Relaxed structures from a DFT study of interstitial Cl in WS2 (P63/mmc)

They can include metastable forms and reference structures, such as a clean host or a free molecule. Learned potentials proposed many of the starting structures, and made any amorphous part.

A periodic cell (ClS36W18, charge -1), relaxed in r2SCAN+rVV10:
55
Lattice="9.5115 0 0 4.7557 8.2372 0 0 0 12.4942" pbc="T T T"
Cl 1.611 2.726 0.01
S 4.773 0.907 1.722
S 7.965 0.907 1.722
S 11.127 6.378 1.721
S 1.613 0.832 1.813
S 3.267 3.683 1.81
S 6.373 3.668 1.761
S 9.479 3.677 1.81
S 4.806 6.384 1.761
S 7.938 6.382 1.762
W 3.198 1.812 3.311
W 6.365 1.811 3.284
W 9.532 1.809 3.314
W 11.124 4.558 3.31
W 9.539 7.303 3.284
W 12.705 7.302 3.283
W 4.801 4.571 3.357
W 7.935 4.571 3.358
W 6.37 7.281 3.36
S 4.795 0.894 4.841
S 7.941 0.892 4.843
S 11.127 6.401 4.841
S 1.616 0.906 4.877
S 3.197 3.644 4.877
S 6.372 3.616 4.888
S 9.546 3.644 4.877
S 4.759 6.407 4.888
S 7.983 6.406 4.888
S 3.194 1.814 7.636
S 6.368 1.842 7.625
S 9.542 1.814 7.636
S 11.123 4.553 7.636
S 9.513 7.289 7.626
S 12.735 7.287 7.626
S 4.799 4.566 7.67
S 7.945 4.564 7.672
S 6.37 7.294 7.671
W 1.615 0.9 9.202
W 4.804 0.887 9.155
W 7.938 0.888 9.155
W 3.208 3.65 9.199
W 6.375 3.647 9.23
W 9.542 3.646 9.202
W 4.79 6.393 9.229
W 7.957 6.392 9.23
W 11.126 6.414 9.155
S 3.26 1.781 10.703
S 9.473 1.774 10.702
S 11.128 4.625 10.701
S 6.367 1.79 10.753
S 4.774 4.552 10.79
S 7.966 4.55 10.792
S 6.369 7.318 10.791
S 9.557 7.314 10.753
S 12.691 7.311 10.752

A periodic cell (ClS36W18, charge +1), relaxed in r2SCAN+rVV10:
55
Lattice="9.5115 0 0 4.7557 8.2372 0 0 0 12.4942" pbc="T T T"
S 7.928 0.922 1.74
S 6.341 3.662 1.738
S 9.518 3.659 1.738
S 4.764 6.405 1.741
S 7.927 6.416 1.738
S 11.095 6.406 1.737
S 1.537 0.887 1.82
S 4.803 0.893 1.804
S 3.175 3.716 1.812
W 3.169 1.828 3.322
W 6.353 1.833 3.318
W 9.491 1.834 3.322
W 4.768 4.584 3.32
W 7.927 4.576 3.289
W 11.084 4.586 3.317
W 6.335 7.3 3.323
W 9.515 7.306 3.316
W 12.679 7.318 3.293
S 1.582 0.913 4.872
S 4.764 0.914 4.869
S 7.924 0.904 4.865
S 3.173 3.669 4.87
S 6.359 3.67 4.861
S 9.503 3.67 4.863
S 4.746 6.411 4.867
S 7.932 6.395 4.862
S 11.107 6.413 4.864
S 3.176 1.83 7.639
S 9.466 1.845 7.646
S 6.385 1.851 7.649
S 4.8 4.603 7.646
S 11.055 4.603 7.643
S 6.332 7.273 7.645
S 9.517 7.273 7.646
S 7.93 4.578 7.702
S 12.677 7.317 7.699
W 1.507 0.869 9.147
W 3.172 3.768 9.15
W 4.848 0.863 9.156
W 7.929 0.929 9.245
W 6.343 3.662 9.246
W 9.524 3.657 9.242
W 4.77 6.401 9.244
W 7.93 6.421 9.242
W 11.083 6.398 9.244
S 3.175 1.834 10.384
S 6.331 1.818 10.794
S 9.524 1.813 10.788
S 4.742 4.57 10.793
S 7.931 4.577 10.806
S 11.108 4.57 10.796
S 6.334 7.337 10.789
S 9.515 7.329 10.799
S 12.678 7.315 10.805
Cl 3.103 1.83 12.294

A periodic cell (ClS36W18, atomic moments summing to 0.8 μB), relaxed in r2SCAN+rVV10:
55
Lattice="9.5115 0 0 4.7557 8.2372 0 0 0 12.4942" pbc="T T T"
Cl 2.21 1.686 0.011
S 6.364 3.673 1.746
S 11.118 6.411 1.733
S 4.755 0.938 1.765
S 7.953 0.928 1.752
S 9.537 3.648 1.754
S 3.226 3.676 1.808
S 4.791 6.41 1.762
S 7.932 6.42 1.752
S 1.546 0.884 1.988
W 6.355 1.831 3.304
W 4.784 4.587 3.331
W 7.957 4.582 3.303
W 11.117 4.579 3.309
W 9.527 7.327 3.298
W 12.697 7.322 3.3
W 3.196 1.84 3.38
W 9.486 1.851 3.379
W 6.354 7.272 3.39
S 11.115 6.415 4.848
S 1.591 0.912 4.932
S 4.799 0.908 4.877
S 7.909 0.901 4.882
S 3.195 3.692 4.891
S 6.381 3.664 4.86
S 9.533 3.698 4.885
S 4.745 6.402 4.898
S 7.982 6.393 4.884
S 3.2 1.839 7.582
S 9.503 1.839 7.622
S 6.38 1.854 7.615
S 4.806 4.6 7.632
S 11.083 4.589 7.628
S 6.356 7.298 7.636
S 9.527 7.282 7.629
S 7.938 4.581 7.665
S 12.688 7.305 7.653
W 1.594 0.915 9.134
W 4.821 0.896 9.123
W 3.194 3.711 9.135
W 7.931 0.912 9.182
W 6.362 3.665 9.213
W 9.527 3.662 9.204
W 4.777 6.413 9.209
W 7.944 6.414 9.214
W 11.106 6.398 9.21
S 3.249 1.865 10.528
S 9.499 1.805 10.705
S 6.352 7.349 10.747
S 6.349 1.817 10.751
S 4.761 4.575 10.761
S 7.941 4.574 10.779
S 11.124 4.56 10.759
S 9.528 7.337 10.761
S 12.689 7.322 10.768

A periodic cell (ClS36W18, charge +1), relaxed in r2SCAN+rVV10:
55
Lattice="9.5115 0 0 4.7557 8.2372 0 0 0 12.4942" pbc="T T T"
S 1.558 0.898 1.437
S 4.768 0.91 1.432
S 6.346 3.647 1.433
S 9.473 3.644 1.416
S 3.178 3.653 1.413
S 4.756 6.43 1.44
S 11.088 6.438 1.416
S 7.911 0.914 1.459
S 7.908 6.414 1.45
W 11.049 4.591 2.925
W 3.158 1.775 2.966
W 6.326 1.828 3.017
W 9.497 1.822 3.002
W 4.784 4.598 2.968
W 7.906 4.571 2.992
W 6.324 7.322 3.02
W 9.5 7.327 2.992
W 12.671 7.315 3.003
S 3.17 3.652 4.346
S 9.489 3.673 4.517
S 11.069 6.41 4.521
S 1.58 0.92 4.57
S 4.745 0.907 4.567
S 7.92 0.91 4.574
S 6.338 3.668 4.566
S 4.747 6.401 4.572
S 7.927 6.404 4.567
Cl 11.818 4.157 6.32
S 3.159 1.851 8.032
S 6.3 1.85 7.988
S 9.479 1.852 7.982
S 4.733 4.577 8.037
S 7.889 4.586 7.987
S 6.307 7.344 7.981
S 9.48 7.348 7.985
S 12.648 7.335 7.984
S 11.067 4.597 8.244
W 7.905 0.93 9.534
W 7.902 6.426 9.537
W 1.557 0.941 9.551
W 4.725 0.926 9.562
W 3.189 3.656 9.644
W 6.321 3.685 9.562
W 9.436 3.65 9.588
W 4.73 6.43 9.552
W 11.069 6.49 9.59
S 3.14 1.808 11.146
S 6.319 1.839 11.103
S 9.47 1.822 11.117
S 4.762 4.613 11.145
S 7.88 4.608 11.123
S 11.048 4.603 11.142
S 6.316 7.34 11.094
S 9.457 7.346 11.124
S 12.67 7.357 11.12

A periodic cell (ClS76W38, charge -1), relaxed in r2SCAN+rVV10:
115
Lattice="-11.0967 -8.2372 0 -12.6819 5.4914 0 -6.341 0 -12.4942" pbc="T T T"
S -23.791 -4.565 -10.886
S -22.204 -1.823 -10.873
S -9.501 -1.821 -10.871
S -20.608 0.917 -10.881
S -17.436 0.904 -10.873
S -14.27 0.902 -10.885
S -11.082 0.921 -10.885
S -20.588 -4.562 -10.847
S -19.022 -1.851 -10.842
S -15.853 -1.869 -10.841
S -12.68 -1.851 -10.847
S -25.399 -1.809 -10.84
S -23.797 0.928 -10.843
S -7.891 0.936 -10.84
S -19.005 3.674 -10.842
S -15.873 3.673 -10.846
S -15.852 -7.383 -10.726
S -17.491 -4.543 -10.727
S -14.214 -4.546 -10.727
W -25.367 -3.662 -9.302
W -22.203 -3.661 -9.316
W -23.781 -0.914 -9.297
W -20.613 -0.909 -9.31
W -17.436 -0.917 -9.297
W -14.265 -0.915 -9.302
W -11.092 -0.904 -9.313
W -7.925 -0.912 -9.295
W -22.186 1.834 -9.31
W -19.025 1.824 -9.31
W -15.847 1.823 -9.314
W -12.682 1.832 -9.333
W -9.512 1.834 -9.302
W -17.441 -6.407 -9.222
W -14.265 -6.408 -9.221
W -15.851 -3.656 -9.223
W -19.056 -3.642 -9.218
W -12.649 -3.64 -9.218
W -17.438 4.538 -9.217
S -22.193 -1.835 -7.755
S -9.515 -1.825 -7.752
S -20.607 0.917 -7.755
S -17.432 0.919 -7.754
S -14.256 0.922 -7.761
S -11.106 0.925 -7.761
S -12.682 3.651 -7.762
S -15.853 -7.343 -7.662
S -20.657 -4.586 -7.721
S -17.454 -4.564 -7.663
S -14.248 -4.563 -7.663
S -11.052 -4.585 -7.718
S -25.338 -1.849 -7.717
S -19.034 -1.784 -7.717
S -15.847 -1.798 -7.717
S -12.669 -1.781 -7.719
S -7.955 0.906 -7.716
S -19.054 3.627 -7.715
S -15.819 3.625 -7.719
S -14.311 -6.395 -4.778
S -11.114 -6.416 -4.834
S -22.197 -3.69 -4.78
S -19.009 -3.704 -4.78
S -12.706 -3.639 -4.78
S -9.509 -3.636 -4.834
S -20.59 -0.924 -4.834
S -17.389 -0.9 -4.777
S -11.129 -0.877 -4.778
S -7.892 -0.88 -4.781
S -18.993 1.843 -4.78
S -14.28 4.53 -4.777
S -17.437 -6.406 -4.742
S -15.852 -3.653 -4.742
S -14.265 -0.902 -4.735
S -4.75 -0.917 -4.743
S -15.842 1.824 -4.735
S -12.692 1.828 -4.736
S -9.515 1.829 -4.744
W -12.713 -7.34 -3.278
W -11.098 -4.571 -3.275
W -7.921 -4.572 -3.274
W -22.193 -1.832 -3.274
W -18.988 -1.847 -3.28
W -9.51 -1.789 -3.28
W -20.608 -4.572 -3.201
W -17.431 -4.58 -3.187
W -14.263 -4.574 -3.2
W -15.841 -1.827 -3.182
W -12.678 -1.826 -3.195
W -6.341 -1.831 -3.201
W -17.436 0.915 -3.194
W -14.266 0.918 -3.164
W -11.101 0.926 -3.183
W -7.923 0.924 -3.187
W -4.762 0.915 -3.186
W -15.855 3.653 -3.183
W -12.683 3.664 -3.195
S -11.148 -6.434 -1.769
S -9.511 -3.596 -1.77
S -20.553 -0.945 -1.77
S -14.246 -6.415 -1.654
S -12.646 -3.679 -1.657
S -6.375 -3.679 -1.656
S -22.191 -3.62 -1.657
S -19.023 -3.637 -1.655
S -17.457 -0.926 -1.65
S -11.074 -0.923 -1.651
S -7.942 -0.925 -1.654
S -15.84 -3.665 -1.624
S -14.255 -0.923 -1.611
S -4.765 -0.922 -1.624
S -15.865 1.828 -1.611
S -12.677 1.847 -1.612
S -9.511 1.845 -1.625
S -6.34 1.831 -1.615
S -14.267 4.6 -1.65
Cl -9.51 -5.49 -0.001

A periodic cell (ClS76W38, charge +1), relaxed in r2SCAN+rVV10:
115
Lattice="-11.0967 -8.2372 0 -12.6819 5.4914 0 -6.341 0 -12.4942" pbc="T T T"
S -23.794 -4.568 -10.861
S -20.607 -4.572 -10.879
S -22.209 -1.823 -10.861
S -19.02 -1.836 -10.884
S -15.848 -1.848 -10.858
S -12.681 -1.847 -10.858
S -9.506 -1.829 -10.878
S -20.612 0.918 -10.884
S -17.434 0.919 -10.883
S -14.27 0.912 -10.879
S -11.096 0.916 -10.887
S -7.909 0.926 -10.857
S -19.007 3.673 -10.857
S -17.417 -4.588 -10.835
S -23.796 0.907 -10.837
S -15.854 3.681 -10.836
S -15.894 -7.346 -10.731
S -14.263 -4.531 -10.74
S -25.327 -1.851 -10.746
W -25.358 -3.682 -9.251
W -22.192 -3.664 -9.311
W -19.022 -3.66 -9.311
W -23.759 -0.911 -9.251
W -20.604 -0.916 -9.322
W -17.437 -0.912 -9.321
W -14.265 -0.913 -9.308
W -11.094 -0.91 -9.318
W -7.927 -0.914 -9.307
W -22.19 1.833 -9.311
W -19.025 1.829 -9.32
W -15.852 1.828 -9.311
W -12.68 1.826 -9.32
W -9.515 1.83 -9.319
W -17.459 -6.4 -9.243
W -14.266 -6.406 -9.219
W -15.864 -3.646 -9.248
W -12.665 -3.644 -9.247
W -17.443 4.554 -9.243
S -20.609 -4.58 -7.76
S -19.021 -1.824 -7.764
S -9.513 -1.824 -7.758
S -20.602 0.913 -7.763
S -17.441 0.913 -7.763
S -14.263 0.916 -7.757
S -11.097 0.917 -7.762
S -15.869 -7.332 -7.677
S -17.461 -4.558 -7.708
S -14.264 -4.554 -7.68
S -11.067 -4.56 -7.712
S -25.345 -1.844 -7.684
S -22.161 -1.842 -7.738
S -15.856 -1.796 -7.735
S -12.672 -1.795 -7.731
S -7.96 0.907 -7.73
S -19.049 3.639 -7.732
S -15.85 3.627 -7.707
S -12.659 3.636 -7.737
S -20.605 -0.916 -4.878
S -11.187 -6.386 -4.831
S -22.223 -3.75 -4.832
S -18.995 -3.747 -4.827
S -9.57 -3.591 -4.829
S -17.35 -0.9 -4.826
S -18.963 1.896 -4.829
S -17.429 -6.43 -4.726
S -14.294 -6.403 -4.726
S -15.836 -3.672 -4.734
S -12.708 -3.642 -4.735
S -14.244 -0.913 -4.725
S -11.113 -0.897 -4.728
S -7.925 -0.895 -4.737
S -4.742 -0.897 -4.726
S -15.826 1.84 -4.735
S -12.693 1.804 -4.729
S -9.516 1.798 -4.736
S -14.288 4.564 -4.739
W -7.926 -4.464 -3.357
W -22.292 -1.887 -3.364
W -18.927 -1.888 -3.353
W -12.698 -7.319 -3.194
W -20.61 -4.576 -3.23
W -17.436 -4.591 -3.19
W -14.266 -4.579 -3.163
W -11.096 -4.575 -3.231
W -15.838 -1.827 -3.189
W -12.676 -1.827 -3.157
W -9.521 -1.818 -3.192
W -6.329 -1.822 -3.191
W -17.439 0.913 -3.228
W -14.268 0.908 -3.158
W -11.103 0.917 -3.159
W -7.924 0.917 -3.164
W -4.756 0.914 -3.151
W -12.688 3.644 -3.195
W -15.856 3.66 -3.165
S -20.611 -0.917 -2.149
S -11.066 -6.422 -1.693
S -9.485 -3.68 -1.689
S -6.369 -3.683 -1.686
S -22.192 -3.627 -1.692
S -19.03 -3.631 -1.685
S -17.469 -0.929 -1.684
S -14.256 -6.409 -1.598
S -15.859 -3.658 -1.616
S -12.654 -3.679 -1.619
S -14.272 -0.924 -1.597
S -11.086 -0.916 -1.598
S -7.926 -0.924 -1.618
S -4.762 -0.925 -1.598
S -15.881 1.814 -1.619
S -12.687 1.84 -1.599
S -6.346 1.838 -1.597
S -9.512 1.862 -1.62
S -14.259 4.579 -1.62
Cl -20.668 -0.922 -0.249

A periodic cell (ClS76W38, atomic moments summing to 0.8 μB), relaxed in r2SCAN+rVV10:
115
Lattice="-11.0967 -8.2372 0 -12.6819 5.4914 0 -6.341 0 -12.4942" pbc="T T T"
Cl -15.247 -6.549 -12.493
S -23.803 -4.558 -10.86
S -20.595 -4.576 -10.863
S -22.212 -1.82 -10.87
S -19.013 -1.839 -10.874
S -20.603 0.926 -10.873
S -17.431 0.923 -10.859
S -14.271 0.915 -10.869
S -11.086 0.922 -10.871
S -17.415 -4.61 -10.786
S -15.841 -1.862 -10.844
S -25.406 -1.808 -10.773
S -12.674 -1.845 -10.848
S -9.49 -1.817 -10.849
S -23.793 0.919 -10.833
S -7.893 0.927 -10.797
S -19.001 3.68 -10.798
S -15.88 3.685 -10.793
S -14.234 -4.578 -10.723
S -15.905 -7.356 -10.521
W -25.364 -3.66 -9.251
W -22.192 -3.657 -9.314
W -19.019 -3.652 -9.286
W -23.774 -0.913 -9.269
W -20.605 -0.914 -9.321
W -17.431 -0.915 -9.308
W -14.257 -0.911 -9.298
W -11.093 -0.904 -9.301
W -7.925 -0.913 -9.252
W -22.186 1.834 -9.298
W -19.025 1.823 -9.288
W -15.842 1.824 -9.285
W -12.681 1.833 -9.314
W -9.516 1.835 -9.289
W -15.843 -3.655 -9.229
W -12.66 -3.638 -9.233
W -17.479 -6.387 -9.142
W -14.251 -6.396 -9.131
W -17.446 4.518 -9.136
S -22.172 -1.837 -7.751
S -19.024 -1.815 -7.752
S -20.619 -4.565 -7.744
S -11.065 -4.572 -7.712
S -17.455 -4.52 -7.659
S -25.314 -1.849 -7.66
S -15.846 -1.797 -7.723
S -12.669 -1.789 -7.717
S -9.527 -1.832 -7.731
S -20.61 0.901 -7.749
S -17.433 0.901 -7.74
S -14.25 0.913 -7.741
S -11.107 0.924 -7.744
S -7.991 0.906 -7.665
S -19.069 3.607 -7.664
S -15.809 3.611 -7.663
S -12.659 3.65 -7.741
S -15.868 -7.334 -7.576
S -14.247 -4.525 -7.638
S -11.149 -6.396 -4.853
S -20.59 -0.91 -4.919
S -14.308 -6.4 -4.767
S -22.207 -3.713 -4.839
S -19.008 -3.723 -4.83
S -15.847 -3.668 -4.756
S -12.708 -3.641 -4.769
S -9.548 -3.614 -4.836
S -17.366 -0.907 -4.83
S -7.931 -0.902 -4.751
S -15.832 1.829 -4.759
S -12.687 1.808 -4.754
S -9.52 1.805 -4.754
S -18.978 1.874 -4.827
S -14.287 4.548 -4.783
S -17.447 -6.425 -4.743
S -14.251 -0.912 -4.748
S -11.11 -0.903 -4.748
S -4.756 -0.911 -4.748
W -7.921 -4.533 -3.352
W -18.971 -1.854 -3.357
W -22.211 -1.84 -3.363
W -12.71 -7.331 -3.259
W -11.104 -4.577 -3.265
W -20.614 -4.576 -3.245
W -17.44 -4.587 -3.208
W -14.271 -4.58 -3.197
W -15.841 -1.833 -3.207
W -12.682 -1.831 -3.183
W -9.522 -1.827 -3.209
W -6.341 -1.83 -3.206
W -17.436 0.91 -3.24
W -14.268 0.911 -3.182
W -11.104 0.915 -3.18
W -7.934 0.914 -3.18
W -4.765 0.911 -3.183
W -15.857 3.654 -3.196
W -12.686 3.656 -3.228
S -20.551 -0.888 -1.971
S -11.111 -6.434 -1.771
S -9.492 -3.696 -1.709
S -6.366 -3.688 -1.696
S -22.194 -3.615 -1.722
S -19.034 -3.626 -1.701
S -17.463 -0.929 -1.696
S -14.26 4.586 -1.661
S -14.254 -6.417 -1.643
S -15.858 -3.663 -1.639
S -12.659 -3.685 -1.649
S -14.273 -0.923 -1.62
S -11.092 -0.921 -1.621
S -7.933 -0.929 -1.632
S -4.762 -0.927 -1.626
S -15.875 1.818 -1.638
S -6.348 1.836 -1.62
S -12.686 1.85 -1.627
S -9.518 1.86 -1.635

A periodic cell (ClS76W38, charge +1), relaxed in r2SCAN+rVV10:
115
Lattice="-11.0967 -8.2372 0 -12.6819 5.4914 0 -6.341 0 -12.4942" pbc="T T T"
S -19.033 -1.883 -11.051
S -20.646 0.888 -11.082
S -17.405 0.894 -11.099
S -19.023 3.705 -11.087
S -15.816 3.692 -11.053
S -15.837 -7.306 -11.003
S -23.757 -4.583 -10.986
S -20.604 -4.592 -10.986
S -17.426 -4.593 -10.989
S -14.253 -4.596 -10.981
S -22.201 -1.859 -10.999
S -15.809 -1.88 -11.031
S -25.351 -1.835 -10.982
S -12.667 -1.847 -10.989
S -9.529 -1.82 -11.028
S -23.8 0.895 -11.003
S -14.204 0.9 -11.033
S -11.079 0.915 -10.987
S -7.923 0.94 -11.01
W -19.049 1.845 -9.59
W -17.429 -0.981 -9.531
W -20.598 -0.928 -9.487
W -14.254 -0.924 -9.451
W -7.927 -0.907 -9.49
W -22.201 1.826 -9.488
W -15.794 1.853 -9.532
W -17.425 4.571 -9.49
W -17.427 -6.417 -9.432
W -14.253 -6.418 -9.42
W -25.35 -3.664 -9.435
W -22.179 -3.671 -9.421
W -19.016 -3.675 -9.436
W -15.835 -3.678 -9.43
W -12.674 -3.672 -9.422
W -23.766 -0.923 -9.428
W -11.088 -0.919 -9.434
W -12.662 1.822 -9.43
W -9.499 1.824 -9.423
S -17.419 0.902 -8.167
S -20.605 0.928 -7.983
S -19.034 3.65 -7.985
S -15.845 -7.358 -7.882
S -20.591 -4.584 -7.858
S -17.427 -4.589 -7.868
S -14.257 -4.589 -7.855
S -11.07 -4.575 -7.878
S -25.346 -1.843 -7.86
S -22.16 -1.825 -7.879
S -19.007 -1.824 -7.914
S -15.856 -1.83 -7.903
S -12.678 -1.832 -7.87
S -9.488 -1.845 -7.904
S -14.273 0.914 -7.903
S -11.085 0.903 -7.861
S -7.913 0.888 -7.88
S -15.855 3.64 -7.915
S -12.673 3.652 -7.862
Cl -18.286 1.405 -6.202
S -17.445 -6.393 -4.628
S -14.281 -6.397 -4.638
S -11.104 -6.397 -4.633
S -9.505 -3.658 -4.592
S -22.209 -3.647 -4.636
S -19.027 -3.622 -4.614
S -15.863 -3.632 -4.617
S -12.692 -3.647 -4.635
S -20.604 -0.894 -4.579
S -14.288 -0.899 -4.591
S -11.098 -0.913 -4.625
S -7.922 -0.914 -4.592
S -4.768 -0.919 -4.58
S -12.707 1.83 -4.618
S -9.519 1.845 -4.641
S -14.299 4.57 -4.616
S -17.422 -0.897 -4.509
S -15.859 1.815 -4.511
S -19.03 1.839 -4.285
W -12.694 -7.311 -3.075
W -20.62 -4.564 -3.077
W -17.445 -4.565 -3.064
W -14.277 -4.569 -3.073
W -11.116 -4.566 -3.066
W -22.205 -1.828 -3.06
W -12.689 -1.825 -3.062
W -11.102 0.928 -3.074
W -7.943 0.934 -3.065
W -4.759 0.932 -3.058
W -12.692 3.669 -3.068
W -7.993 -4.604 -2.958
W -19.032 -1.824 -3.005
W -15.849 -1.838 -3.005
W -9.522 -1.821 -3.043
W -6.347 -1.752 -2.96
W -14.257 0.921 -3.008
W -15.861 3.674 -3.007
W -17.398 0.895 -2.888
S -14.268 -6.389 -1.509
S -11.116 -6.4 -1.51
S -22.204 -3.657 -1.513
S -19.036 -3.676 -1.493
S -15.853 -3.686 -1.486
S -12.698 -3.659 -1.508
S -9.577 -3.643 -1.459
S -14.246 -0.924 -1.467
S -11.11 -0.897 -1.506
S -7.971 -0.861 -1.461
S -6.351 1.849 -1.506
S -12.657 1.852 -1.493
S -9.524 1.853 -1.515
S -14.256 4.606 -1.496
S -6.374 -3.637 -1.393
S -20.644 -0.95 -1.439
S -17.433 -0.967 -1.401
S -4.74 -0.858 -1.441
S -15.803 1.861 -1.405

A periodic cell (ClS36W18, charge +1), relaxed in HSE06:
55
Lattice="9.5115 0 0 4.7557 8.2372 0 0 0 12.4942" pbc="T T T"
S 1.538 0.888 1.824
S 4.801 0.894 1.81
S 7.928 0.922 1.755
S 3.175 3.712 1.817
S 6.34 3.661 1.754
S 9.519 3.658 1.754
S 4.764 6.404 1.756
S 7.927 6.416 1.753
S 11.093 6.405 1.753
W 3.167 1.826 3.32
W 6.349 1.831 3.318
W 9.492 1.831 3.323
W 4.764 4.582 3.32
W 7.927 4.576 3.29
W 11.085 4.583 3.318
W 6.333 7.302 3.324
W 9.514 7.308 3.316
W 12.678 7.317 3.295
S 6.359 3.67 4.848
S 9.503 3.67 4.85
S 7.931 6.395 4.849
S 1.582 0.913 4.86
S 4.762 0.914 4.857
S 7.923 0.904 4.853
S 3.173 3.667 4.858
S 4.746 6.41 4.854
S 11.106 6.413 4.851
S 3.177 1.831 7.657
S 9.465 1.845 7.659
S 6.387 1.851 7.662
S 4.801 4.605 7.659
S 7.93 4.579 7.715
S 11.055 4.605 7.655
S 6.332 7.273 7.658
S 9.518 7.272 7.658
S 12.677 7.317 7.712
W 1.511 0.871 9.147
W 3.174 3.768 9.149
W 4.848 0.865 9.156
W 7.931 0.93 9.244
W 6.343 3.662 9.245
W 9.527 3.656 9.241
W 4.772 6.402 9.243
W 7.93 6.424 9.241
W 11.083 6.398 9.243
S 3.175 1.835 10.387
S 6.332 1.818 10.78
S 9.526 1.813 10.775
S 4.741 4.57 10.779
S 7.932 4.578 10.789
S 11.11 4.57 10.783
S 6.335 7.339 10.776
S 9.516 7.331 10.785
S 12.678 7.316 10.789
Cl 3.106 1.829 12.295

A periodic cell (ClS36W18, net moment 1 μB), relaxed in HSE06:
55
Lattice="9.5115 0 0 4.7557 8.2372 0 0 0 12.4942" pbc="T T T"
Cl 2.207 1.694 0.011
S 4.753 0.939 1.778
S 7.954 0.929 1.769
S 9.538 3.646 1.77
S 3.225 3.673 1.816
S 6.364 3.673 1.763
S 4.792 6.409 1.779
S 7.931 6.42 1.77
S 11.118 6.41 1.75
S 1.546 0.883 1.99
W 6.351 1.829 3.306
W 4.781 4.584 3.333
W 7.957 4.581 3.305
W 11.118 4.577 3.311
W 9.526 7.327 3.301
W 12.697 7.321 3.304
W 3.193 1.838 3.38
W 9.487 1.848 3.381
W 6.352 7.275 3.392
S 6.382 3.664 4.848
S 11.114 6.414 4.836
S 1.59 0.912 4.922
S 4.797 0.909 4.866
S 7.907 0.901 4.87
S 3.195 3.691 4.88
S 9.534 3.698 4.873
S 4.743 6.4 4.886
S 7.982 6.392 4.872
S 3.201 1.84 7.592
S 9.503 1.84 7.633
S 6.382 1.854 7.627
S 4.807 4.601 7.643
S 11.083 4.589 7.64
S 6.356 7.299 7.647
S 9.527 7.281 7.64
S 7.939 4.581 7.676
S 12.688 7.304 7.665
W 1.597 0.918 9.134
W 4.819 0.899 9.121
W 3.196 3.708 9.132
W 7.934 0.914 9.18
W 6.362 3.665 9.21
W 9.527 3.661 9.202
W 4.78 6.415 9.207
W 7.943 6.415 9.212
W 11.106 6.398 9.208
S 3.249 1.865 10.526
S 6.349 1.815 10.734
S 9.502 1.805 10.697
S 4.761 4.575 10.744
S 11.126 4.558 10.743
S 9.529 7.339 10.743
S 6.353 7.352 10.735
S 7.942 4.575 10.762
S 12.69 7.322 10.751

A periodic cell (ClS36W18, charge -1), relaxed in HSE06:
55
Lattice="9.5115 0 0 4.7557 8.2372 0 0 0 12.4942" pbc="T T T"
Cl 1.612 2.727 0.01
S 4.773 0.907 1.737
S 7.965 0.906 1.738
S 11.126 6.377 1.737
S 1.611 0.833 1.82
S 3.264 3.682 1.816
S 6.372 3.668 1.778
S 9.48 3.675 1.817
S 4.806 6.383 1.778
S 7.936 6.38 1.779
W 3.197 1.812 3.311
W 6.363 1.809 3.286
W 9.53 1.807 3.314
W 11.123 4.556 3.31
W 9.538 7.303 3.286
W 12.703 7.301 3.286
W 4.798 4.568 3.359
W 7.937 4.569 3.36
W 6.369 7.284 3.361
S 4.793 0.894 4.829
S 7.94 0.891 4.831
S 11.126 6.399 4.829
S 1.616 0.907 4.866
S 3.196 3.643 4.865
S 6.371 3.615 4.875
S 9.547 3.643 4.865
S 4.758 6.408 4.875
S 7.983 6.406 4.875
S 3.193 1.815 7.648
S 6.368 1.843 7.638
S 9.544 1.815 7.648
S 11.124 4.551 7.648
S 9.512 7.289 7.638
S 12.737 7.287 7.638
S 4.8 4.567 7.682
S 7.946 4.564 7.684
S 6.37 7.296 7.684
W 1.617 0.902 9.203
W 4.802 0.89 9.154
W 7.942 0.89 9.154
W 6.376 3.649 9.227
W 9.543 3.646 9.202
W 3.21 3.651 9.199
W 4.792 6.394 9.227
W 7.957 6.393 9.228
W 11.127 6.411 9.153
S 3.259 1.783 10.696
S 6.367 1.79 10.736
S 9.475 1.776 10.697
S 11.129 4.624 10.694
S 9.559 7.315 10.735
S 12.69 7.312 10.735
S 4.775 4.552 10.775
S 7.967 4.551 10.776
S 6.369 7.319 10.776

A periodic cell (ClS36W18, charge +1), relaxed in DD-RSH-CAM:
55
Lattice="9.5115 0 0 4.7557 8.2372 0 0 0 12.4942" pbc="T T T"
S 6.341 3.662 1.749
S 9.519 3.659 1.749
S 7.927 6.417 1.748
S 11.094 6.405 1.748
S 1.538 0.888 1.82
S 4.801 0.894 1.806
S 7.928 0.923 1.75
S 3.175 3.713 1.813
S 4.764 6.405 1.751
W 3.167 1.827 3.317
W 6.349 1.831 3.316
W 9.492 1.831 3.32
W 4.764 4.582 3.318
W 7.927 4.576 3.288
W 11.086 4.583 3.315
W 6.334 7.303 3.321
W 9.514 7.308 3.314
W 12.678 7.317 3.292
S 6.359 3.67 4.848
S 9.503 3.67 4.85
S 7.932 6.395 4.849
S 1.582 0.914 4.86
S 4.762 0.915 4.857
S 7.924 0.904 4.852
S 3.173 3.667 4.858
S 4.746 6.411 4.854
S 11.106 6.413 4.851
S 3.176 1.831 7.657
S 9.464 1.845 7.659
S 6.387 1.851 7.662
S 4.801 4.605 7.659
S 7.93 4.578 7.716
S 11.054 4.605 7.655
S 6.331 7.272 7.658
S 9.518 7.271 7.658
S 12.676 7.317 7.712
W 1.51 0.871 9.15
W 4.848 0.864 9.159
W 7.931 0.929 9.246
W 6.342 3.662 9.248
W 9.527 3.656 9.244
W 3.173 3.768 9.152
W 4.771 6.402 9.245
W 7.93 6.424 9.244
W 11.083 6.398 9.246
S 3.175 1.835 10.386
S 6.332 1.817 10.785
S 9.525 1.812 10.78
S 4.741 4.571 10.784
S 7.931 4.577 10.794
S 11.109 4.57 10.788
S 6.334 7.339 10.781
S 9.516 7.33 10.79
S 12.677 7.315 10.795
Cl 3.106 1.829 12.296
